Relaxed structures: TaSi2

In TaSi2, one Si atom in 18 was replaced by Cu, Pt or Au. All runs used one cell of 27 atoms, in which the atoms and the lattice relaxed.

TaSi2 (P3212), relaxed in r2SCAN+D3(BJ):
{"group": "P3_212", "cell": {"a": 4.751, "c": 6.533}, "sites": [["Si", "3a", 0.1585, 0.317, "1/3"], ["Si", "3a", 0.3167, 0.1583, 0], ["Ta", "3a", 0.5001, 0.0002, "1/3"]]}

Cu substituting for Si in TaSi2 (P3212), 1 in 18, relaxed in r2SCAN:
27
Lattice="4.7817 0 6.5832 -2.3846 4.1338 6.5786 -2.3846 -4.1338 6.5786" pbc="T T T"
Si -1.177 -0.672 4.378
Si 1.123 0.639 4.399
Ta -1.202 2.053 4.391
Cu -2.385 -2.768 6.579
Si -0.1 -1.377 6.565
Ta 2.355 -0.022 6.579
Ta -2.385 0.069 6.579
Si 0.003 1.312 6.587
Si -2.385 2.92 6.579
Si 1.141 -0.657 8.75
Si 3.682 0.674 8.715
Ta -1.149 -2.072 8.836
Si -1.132 0.652 8.78
Ta 1.208 2.067 8.773
Si -1.25 3.492 8.761
Ta 1.162 -2.072 10.904
Si -1.129 -0.657 10.991
Si -3.669 0.674 11.026
Si 1.144 0.652 10.96
Ta -1.196 2.067 10.967
Si 1.262 3.492 10.979
Si 0.112 -1.377 13.175
Ta -2.343 -0.022 13.162
Si 0.01 1.312 13.153
Si -1.11 0.639 15.342
Ta 1.215 2.053 15.349
Si 1.189 -0.672 15.362

Cu substituting for Si in TaSi2 (P3212), 1 in 18, relaxed in PBEsol:
27
Lattice="4.7643 0 6.5758 -2.3754 4.1195 6.5708 -2.3754 -4.1195 6.5708" pbc="T T T"
Si -1.176 -0.669 4.371
Si 1.126 0.642 4.394
Ta -1.197 2.047 4.385
Cu -2.375 -2.755 6.571
Si -0.099 -1.38 6.556
Ta 2.348 -0.023 6.57
Ta -2.375 0.065 6.571
Si 0.003 1.315 6.58
Si -2.375 2.902 6.571
Si 1.145 -0.66 8.74
Si 3.663 0.678 8.702
Ta -1.148 -2.065 8.822
Si -1.133 0.653 8.769
Ta 1.203 2.06 8.764
Si -1.236 3.474 8.753
Ta 1.161 -2.065 10.896
Si 1.147 0.653 10.948
Si -1.132 -0.66 10.977
Si -3.65 0.678 11.015
Ta -1.19 2.06 10.954
Si 1.249 3.474 10.964
Ta -2.335 -0.023 13.148
Si 0.011 1.315 13.138
Si 0.112 -1.38 13.161
Si 1.19 -0.669 15.346
Si -1.112 0.642 15.323
Ta 1.21 2.047 15.333

Cu substituting for Si in TaSi2 (P3212), 1 in 18, relaxed in r2SCAN+D3(BJ):
27
Lattice="4.7544 0 6.556 -2.3718 4.1105 6.552 -2.3718 -4.1105 6.552" pbc="T T T"
Si -1.17 -0.668 4.361
Si 1.117 0.636 4.38
Ta -1.196 2.042 4.373
Si -0.097 -1.368 6.539
Cu -2.372 -2.752 6.552
Ta 2.342 -0.022 6.551
Ta -2.372 0.067 6.552
Si 0.002 1.305 6.56
Si -2.372 2.902 6.552
Si 1.136 -0.654 8.714
Si -1.127 0.649 8.744
Si 3.659 0.671 8.68
Ta 1.2 2.056 8.738
Si -1.242 3.471 8.726
Ta -1.144 -2.061 8.798
Ta 1.155 -2.061 10.862
Si -1.125 -0.654 10.946
Si 1.137 0.649 10.916
Ta -1.189 2.056 10.922
Si 1.253 3.471 10.934
Si -3.648 0.671 10.98
Si 0.108 -1.368 13.121
Ta -2.331 -0.022 13.109
Si 0.009 1.305 13.1
Si 1.181 -0.668 15.299
Si -1.106 0.636 15.28
Ta 1.207 2.042 15.287

Cu substituting for Si in TaSi2 (P3212), 1 in 18, relaxed in HSE06:
27
Lattice="4.783 0 6.5768 -2.3849 4.1352 6.572 -2.3849 -4.1352 6.572" pbc="T T T"
Si -1.182 -0.676 4.374
Si 1.121 0.636 4.395
Ta -1.208 2.049 4.387
Cu -2.385 -2.759 6.572
Si -0.096 -1.373 6.562
Ta 2.354 -0.018 6.574
Ta -2.385 0.082 6.572
Si 0.005 1.318 6.581
Si -2.385 2.913 6.572
Si 1.147 -0.658 8.741
Si 3.682 0.669 8.71
Ta -1.139 -2.075 8.834
Si -1.128 0.653 8.771
Ta 1.214 2.066 8.765
Si -1.248 3.493 8.751
Ta 1.153 -2.075 10.887
Si 1.142 0.653 10.95
Si -1.134 -0.658 10.979
Si -3.669 0.669 11.011
Ta -1.2 2.066 10.956
Si 1.261 3.493 10.97
Ta -2.341 -0.018 13.147
Si 0.009 1.318 13.14
Si 0.109 -1.373 13.159
Si 1.195 -0.676 15.346
Si -1.108 0.636 15.325
Ta 1.221 2.049 15.334

Pt substituting for Si in TaSi2 (P3212), 1 in 18, relaxed in r2SCAN:
27
Lattice="4.7952 0 6.6156 -2.3857 4.1546 6.6069 -2.3857 -4.1546 6.6069" pbc="T T T"
Si -1.17 -0.661 4.391
Si 1.135 0.637 4.425
Ta -1.186 2.075 4.416
Pt -2.386 -2.802 6.607
Si -0.107 -1.379 6.59
Ta 2.359 -0.049 6.604
Ta -2.386 0.079 6.607
Si 0.01 1.308 6.618
Si -2.386 2.931 6.607
Si 1.14 -0.647 8.778
Si -1.139 0.659 8.821
Si 3.673 0.675 8.785
Ta 1.211 2.081 8.806
Si -1.242 3.498 8.819
Ta -1.136 -2.069 8.912
Ta 1.159 -2.069 10.917
Si -3.649 0.675 11.044
Si 1.163 0.659 11.009
Ta -1.188 2.081 11.023
Si 1.266 3.498 11.01
Si -1.116 -0.647 11.052
Si 0.131 -1.379 13.24
Ta -2.336 -0.049 13.226
Si 0.014 1.308 13.211
Si 1.194 -0.661 15.438
Si -1.111 0.637 15.404
Ta 1.21 2.075 15.413

Pt substituting for Si in TaSi2 (P3212), 1 in 18, relaxed in PBEsol:
27
Lattice="4.7783 0 6.6105 -2.3754 4.1391 6.6004 -2.3754 -4.1391 6.6004" pbc="T T T"
Si -1.171 -0.66 4.387
Si 1.138 0.64 4.422
Ta -1.18 2.068 4.41
Pt -2.375 -2.787 6.6
Si -0.102 -1.381 6.584
Ta 2.355 -0.047 6.597
Ta -2.375 0.074 6.6
Si 0.011 1.312 6.612
Si -2.375 2.91 6.6
Si 1.145 -0.65 8.77
Si -1.139 0.661 8.812
Si 3.654 0.676 8.778
Ta 1.208 2.073 8.8
Si -1.229 3.481 8.812
Ta -1.134 -2.061 8.901
Ta 1.161 -2.061 10.911
Si -1.118 -0.65 11.041
Si -3.627 0.676 11.034
Si 1.167 0.661 10.999
Ta -1.18 2.073 11.012
Si 1.257 3.481 10.999
Si 0.13 -1.381 13.228
Ta -2.328 -0.047 13.215
Si 0.017 1.312 13.199
Si 1.198 -0.66 15.424
Si -1.111 0.64 15.389
Ta 1.207 2.068 15.401

Pt substituting for Si in TaSi2 (P3212), 1 in 18, relaxed in r2SCAN+D3(BJ):
27
Lattice="4.7686 0 6.5894 -2.3723 4.1314 6.5805 -2.3723 -4.1314 6.5805" pbc="T T T"
Si -1.165 -0.659 4.375
Si 1.129 0.634 4.407
Ta -1.18 2.063 4.399
Pt -2.372 -2.785 6.581
Si -0.101 -1.368 6.565
Ta 2.347 -0.048 6.577
Ta -2.372 0.079 6.581
Si 0.011 1.301 6.591
Si -2.372 2.909 6.581
Si 1.135 -0.643 8.743
Si -1.132 0.656 8.785
Si 3.65 0.67 8.754
Ta 1.205 2.069 8.772
Si -1.235 3.478 8.783
Ta -1.13 -2.058 8.876
Ta 1.154 -2.058 10.875
Si -1.111 -0.643 11.007
Si -3.626 0.67 10.997
Si 1.156 0.656 10.965
Ta -1.181 2.069 10.979
Si 1.259 3.478 10.967
Si 0.125 -1.368 13.185
Ta -2.323 -0.048 13.174
Si 0.013 1.301 13.159
Si -1.105 0.634 15.343
Si 1.189 -0.659 15.376
Ta 1.204 2.063 15.352

Pt substituting for Si in TaSi2 (P3212), 1 in 18, relaxed in HSE06:
27
Lattice="4.794 0 6.6044 -2.3869 4.1546 6.597 -2.3869 -4.1546 6.597" pbc="T T T"
Si -1.172 -0.66 4.382
Si 1.133 0.637 4.418
Ta -1.188 2.074 4.41
Pt -2.387 -2.803 6.597
Si -0.116 -1.382 6.577
Ta 2.357 -0.051 6.594
Ta -2.387 0.081 6.597
Si 0.008 1.31 6.608
Si -2.387 2.937 6.597
Si 1.14 -0.649 8.763
Si -1.14 0.66 8.807
Si 3.67 0.679 8.764
Ta 1.211 2.082 8.792
Si -1.24 3.496 8.806
Ta -1.132 -2.071 8.901
Ta 1.152 -2.071 10.897
Si -1.12 -0.649 11.035
Si -3.65 0.679 11.034
Si 1.16 0.66 10.991
Ta -1.191 2.082 11.007
Si 1.26 3.496 10.992
Si 0.136 -1.382 13.221
Ta -2.336 -0.051 13.204
Si 0.012 1.31 13.19
Si 1.192 -0.66 15.416
Si -1.113 0.637 15.38
Ta 1.208 2.074 15.389

Au substituting for Si in TaSi2 (P3212), 1 in 18, relaxed in r2SCAN:
27
Lattice="4.8058 0 6.6151 -2.3934 4.1633 6.608 -2.3934 -4.1633 6.608" pbc="T T T"
Si -1.175 -0.673 4.407
Si 1.13 0.634 4.427
Ta -1.198 2.073 4.412
Au -2.393 -2.787 6.608
Si -0.061 -1.351 6.615
Ta 2.356 -0.042 6.613
Ta -2.393 0.094 6.608
Si 0.011 1.319 6.617
Si -2.393 2.878 6.608
Si 1.148 -0.641 8.789
Si 3.663 0.648 8.824
Si -1.135 0.663 8.82
Ta 1.217 2.086 8.809
Si -1.249 3.511 8.81
Ta -1.124 -2.076 8.925
Ta 1.144 -2.076 10.906
Si -1.129 -0.641 11.042
Si -3.644 0.648 11.007
Si 1.154 0.663 11.011
Ta -1.198 2.086 11.022
Si 1.268 3.511 11.021
Si 0.08 -1.351 13.217
Ta -2.337 -0.042 13.218
Si 0.008 1.319 13.214
Si 1.195 -0.673 15.424
Si -1.111 0.634 15.404
Ta 1.217 2.073 15.419

Au substituting for Si in TaSi2 (P3212), 1 in 18, relaxed in PBEsol:
27
Lattice="4.7881 0 6.6093 -2.3826 4.1475 6.6009 -2.3826 -4.1475 6.6009" pbc="T T T"
Si -1.175 -0.673 4.403
Si 1.134 0.638 4.424
Ta -1.191 2.067 4.407
Au -2.383 -2.774 6.601
Si -0.059 -1.355 6.607
Ta 2.349 -0.042 6.604
Ta -2.383 0.091 6.601
Si 0.011 1.322 6.611
Si -2.383 2.863 6.601
Si 1.153 -0.645 8.78
Si -1.136 0.664 8.811
Si 3.645 0.653 8.813
Ta 1.213 2.078 8.802
Si -1.234 3.493 8.802
Ta -1.123 -2.068 8.911
Ta 1.146 -2.068 10.9
Si -1.13 -0.645 11.031
Si -3.623 0.653 10.998
Si 1.159 0.664 11
Ta -1.19 2.078 11.009
Si 1.257 3.493 11.009
Si 0.082 -1.355 13.205
Ta -2.326 -0.042 13.207
Si 0.012 1.322 13.2
Si 1.198 -0.673 15.408
Si -1.111 0.638 15.387
Ta 1.214 2.067 15.404

Au substituting for Si in TaSi2 (P3212), 1 in 18, relaxed in r2SCAN+D3(BJ):
27
Lattice="4.7784 0 6.5885 -2.3802 4.1403 6.5818 -2.3802 -4.1403 6.5818" pbc="T T T"
Si -1.17 -0.67 4.39
Si 1.124 0.632 4.41
Ta -1.192 2.062 4.395
Au -2.38 -2.771 6.582
Si -0.059 -1.343 6.589
Ta 2.343 -0.041 6.585
Ta -2.38 0.093 6.582
Si 0.011 1.312 6.591
Si -2.38 2.861 6.582
Si 1.143 -0.638 8.754
Si 3.641 0.645 8.791
Si -1.129 0.659 8.785
Ta 1.209 2.075 8.775
Si -1.241 3.491 8.775
Ta -1.12 -2.064 8.888
Ta 1.138 -2.064 10.864
Si -1.125 -0.638 10.998
Si -3.623 0.645 10.961
Si 1.147 0.659 10.967
Ta -1.191 2.075 10.977
Si 1.259 3.491 10.977
Si 0.077 -1.343 13.163
Ta -2.325 -0.041 13.167
Si 0.007 1.312 13.161
Si -1.106 0.632 15.342
Si 1.188 -0.67 15.362
Ta 1.21 2.062 15.357

Au substituting for Si in TaSi2 (P3212), 1 in 18, relaxed in HSE06:
27
Lattice="4.8065 0 6.6042 -2.3948 4.1623 6.598 -2.3948 -4.1623 6.598" pbc="T T T"
Si -1.179 -0.674 4.4
Si 1.129 0.634 4.421
Ta -1.201 2.071 4.405
Au -2.395 -2.783 6.598
Si -0.063 -1.352 6.604
Ta 2.355 -0.04 6.604
Ta -2.395 0.098 6.598
Si 0.01 1.322 6.607
Si -2.395 2.879 6.598
Si 1.15 -0.642 8.774
Si 3.665 0.648 8.807
Si -1.135 0.663 8.806
Ta 1.218 2.085 8.795
Si -1.249 3.51 8.795
Ta -1.119 -2.077 8.914
Ta 1.136 -2.077 10.887
Si -1.133 -0.642 11.026
Si -3.648 0.648 10.993
Si 1.152 0.663 10.994
Ta -1.201 2.085 11.005
Si 1.265 3.51 11.005
Si 0.079 -1.352 13.196
Ta -2.338 -0.04 13.196
Si 0.007 1.322 13.193
Si 1.195 -0.674 15.4
Si -1.112 0.634 15.379
Ta 1.218 2.071 15.395
